Relaxed structures: MgLa6Sn

In MgLa6Sn, a fraction x of the La atoms was replaced by Ce. Every composition used one cell of 8 atoms with 6 of these sites, and the atoms and the lattice relaxed.

MgLa6Sn (P4/mmm), relaxed in r2SCAN (VASP):
{"group": "P4/mmm", "cell": {"a": 5.1, "c": 10.148}, "sites": [["La", "1a", 0, 0, 0], ["La", "1b", 0, 0, 0.5], ["La", "4i", 0, 0.5, 0.256], ["Mg", "1c", 0.5, 0.5, 0], ["Sn", "1d", 0.5, 0.5, 0.5]]}

MgLa6Sn (P4/mmm), relaxed in OFR2 (VASP):
{"group": "P4/mmm", "cell": {"a": 5.034, "c": 9.995}, "sites": [["La", "1a", 0, 0, 0], ["La", "1b", 0, 0, 0.5], ["La", "4i", 0, 0.5, 0.2562], ["Mg", "1c", 0.5, 0.5, 0], ["Sn", "1d", 0.5, 0.5, 0.5]]}

MgLa6Sn (P4/mmm), relaxed in MS0 (VASP):
{"group": "P4/mmm", "cell": {"a": 5.061, "c": 10.019}, "sites": [["La", "1a", 0, 0, 0], ["La", "1b", 0, 0, 0.5], ["La", "4i", 0, 0.5, 0.2568], ["Mg", "1c", 0.5, 0.5, 0], ["Sn", "1d", 0.5, 0.5, 0.5]]}

MgLa3Ce3Sn (P-4m2), spin-polarized, unstable to distortion according to a learned potential, relaxed in MS0 (VASP) (doubtful):
{"group": "P-4m2", "cell": {"a": 4.971, "c": 9.821}, "sites": [["Ce", "1a", 0, 0, 0], ["Ce", "2g", 0, 0.5, 0.2492], ["La", "1d", 0, 0, 0.5], ["La", "2g", 0, 0.5, 0.7493], ["Mg", "1b", 0.5, 0.5, 0], ["Sn", "1c", 0.5, 0.5, 0.5]]}

MgCe6Sn (P4/mmm), spin-polarized, unstable to distortion according to a learned potential, relaxed in r2SCAN (VASP) (doubtful):
{"group": "P4/mmm", "cell": {"a": 4.861, "c": 9.707}, "sites": [["Ce", "1a", 0, 0, 0], ["Ce", "1b", 0, 0, 0.5], ["Ce", "4i", 0, 0.5, 0.2536], ["Mg", "1c", 0.5, 0.5, 0], ["Sn", "1d", 0.5, 0.5, 0.5]]}

MgCe6Sn (P4/mmm), spin-polarized, unstable to distortion according to a learned potential, relaxed in MS0 (VASP) (doubtful):
{"group": "P4/mmm", "cell": {"a": 4.799, "c": 9.578}, "sites": [["Ce", "1a", 0, 0, 0], ["Ce", "1b", 0, 0, 0.5], ["Ce", "4i", 0, 0.5, 0.2547], ["Mg", "1c", 0.5, 0.5, 0], ["Sn", "1d", 0.5, 0.5, 0.5]]}
